Relaxed structures: Nb

The outermost plane of Nb on both faces of a (110) film of Nb was replaced by V, Mn or Ni. The film has 5 atoms in its cell. They relaxed, at the in-plane lattice that an earlier step gave it.

A (110) film of Nb, about 12 Å thick, relaxed in PBE (GPAW):
5
Lattice="2.8646 0 0 -0.9549 2.7008 0 0 0 22.3613" pbc="T T F"
Nb 0.955 1.35 6.615
Nb 0 0 8.849
Nb 0.955 1.35 11.181
Nb 0 0 13.512
Nb 0.955 1.35 15.746

A (110) film of Nb, about 12 Å thick, with V for the outermost Nb, spin-polarized, relaxed in PBE (GPAW):
5
Lattice="2.8646 0 0 -0.9549 2.7008 0 0 0 22.1531" pbc="T T F"
V 0.955 1.35 6.711
Nb 0 0 8.704
Nb 0.955 1.35 11.077
Nb 0 0 13.449
V 0.955 1.35 15.442

A (110) film of Nb, about 12 Å thick, with Mn for the outermost Nb, spin-polarized, relaxed in PBE (GPAW):
5
Lattice="2.8646 0 0 -0.9549 2.7008 0 0 0 22.1531" pbc="T T F"
Mn 0.955 1.35 6.712
Nb 0 0 8.747
Nb 0.955 1.35 11.077
Nb 0 0 13.406
Mn 0.955 1.35 15.441

A (110) film of Nb, about 12 Å thick, with Ni for the outermost Nb, relaxed in PBE (GPAW):
5
Lattice="2.8646 0 0 -0.9549 2.7008 0 0 0 22.1531" pbc="T T F"
Ni 0.955 1.35 6.886
Nb 0 0 8.75
Nb 0.955 1.35 11.077
Nb 0 0 13.403
Ni 0.955 1.35 15.267
